Relaxed structures: PbF2

The amount of O in strained PbF2 was varied, by putting it in place of one F atom in cells of 24, 12 and 6 atoms. In each cell the atoms and the lattice normal to the strained plane relaxed.

O substituting for F in PbF2 (Immm), under +1.6% of biaxial strain in the (110) plane, 6.25% O, spin-polarized, relaxed in PBEsol (Quantum ESPRESSO):
24
Lattice="0 0 -8.0992 4.2336 -5.9873 -4.0496 -4.2336 -5.9873 -4.0496" pbc="T T T"
Pb 0 -11.952 -16.142
O 0 -10.617 -14.174
Pb -2.034 -9.068 -14.174
Pb 2.034 -9.068 -14.174
Pb 0 -11.952 -12.205
F -2.148 -7.416 -12.12
F 2.148 -7.416 -12.12
Pb 0 -5.99 -12.149
F 0 -10.444 -10.124
Pb -2.115 -8.972 -10.124
Pb 2.115 -8.972 -10.124
F 0 -7.518 -10.124
F 0 -4.503 -10.124
F -2.148 -7.416 -8.128
F 2.148 -7.416 -8.128
Pb 0 -5.99 -8.099
F -2.109 -4.508 -8.086
F 2.109 -4.508 -8.086
F 0 -7.568 -6.074
F 0 -4.473 -6.074
F 0 -1.534 -6.074
F -2.109 -4.508 -4.063
F 2.109 -4.508 -4.063
F 0 -1.325 -2.025

O substituting for F in PbF2 (Immm), under +1.6% of biaxial strain in the (110) plane, 12.5% O, spin-polarized, relaxed in PBEsol (Quantum ESPRESSO):
12
Lattice="-4.2336 -0.0432 4.0208 4.2336 -0.0432 4.0208 0 5.944 3.9591" pbc="T T T"
Pb -0.014 0.002 0.094
O -0.014 1.386 1.851
Pb -0.014 -0.004 3.889
F -2.034 1.492 3.981
F 2.005 1.492 3.981
Pb -2.232 2.868 5.999
Pb 2.203 2.868 5.999
F -0.014 4.388 5.951
F -0.014 1.345 6.21
F -2.224 4.575 8.024
F 2.195 4.575 8.024
F -0.014 4.32 10.162

O substituting for F in PbF2 (Immm), under +1.6% of biaxial strain in the (110) plane, 25% O, relaxed in PBEsol (Quantum ESPRESSO):
6
Lattice="0 0.2117 -4.1594 -4.2336 0 0 0 5.9873 -0.3133" pbc="T T T"
O -4.22 0.872 -2.39
Pb -2.103 3.167 -2.162
F -4.22 3.927 -1.398
F -2.103 5.09 -0.503
Pb -4.22 0.254 -0.336
F -2.103 1.854 -0.323
